CdWS4 (I41/a)

This crystal was built from BaWO4 (I41/a) by replacing O by S, then replacing Ba by Ca, then replacing Ca by Cd.

Method
Structure relaxed by HSE06 in our DFT code. Relaxed separately: r2SCAN (our DFT code) and r2SCAN+SOC (our DFT code).

Computing times, on virtual CPUs of a shared AMD EPYC server
Method | k-points | One run
HSE06 (our DFT code) | 5×5×5 | 55 s on 8 CPUs
HSE06 (VASP) | 3×3×3 | not given
r2SCAN (our DFT code) | 5×5×5 | 46 s on 1 CPU
mBEEF (VASP) | 5×5×5 | not given
r2SCAN+SOC (our DFT code) | 5×5×5 | 2.6 min on 2 CPUs
One run is the wall time to compute the 12-atom cell from scratch, at fixed geometry with those k-points, plus any analysis of its bands, orbitals and charges, which differs between methods. Semilocal runs correct the energies, forces and stresses of HSE06 (VASP) for a coarse k-mesh, and a single run's time leaves them out.

The cell's proportions changed by 60% as it relaxed. The formation energy's elemental references include the S8 molecule.

Structure
The crystal is tetragonal (I41/a). Its primitive cell in POSCAR format:
CdWS4
1.0
-5.4862 0 0
0 5.4862 0
2.7431 -2.7431 -11.7221
S Cd W
8 2 2
Direct
0.9714 0.4697 0.3838
0.7786 0.7803 0.1162
0.2197 0.6625 0.8838
0.5303 0.5875 0.6162
0.4125 0.9142 0.3838
0.3375 0.3358 0.1162
0.6642 0.2214 0.8838
0.0858 0.0286 0.6162
0.75 0.25 0.5
0 0 0
0.25 0.75 0.5
0.5 0.5 0

Properties
Property | HSE06 | r2SCAN | r2SCAN+SOC
Band gap (eV) | 1.10 | 0.55 | 0.56
Formation energy (eV/atom) | −0.444 | −0.549 | −0.539
Volume per atom (Å³) | 29.40 | 27.09 | 27.09

In HSE06 the gap is indirect; the conduction edge is mainly W d and Cd s. LDA in the program VASP disagrees on the band gap, giving 0.06 eV. Local-orbital vdW-DF2 in the program SIESTA disagrees on the formation energy, giving −0.775 eV/atom.

Stability
At 0 K, local-orbital vdW-DF2 in the program SIESTA finds no imaginary vibration at the zone centre, though the machine-learned potential MACE-MPA-0 finds a vibration that is very soft or unstable.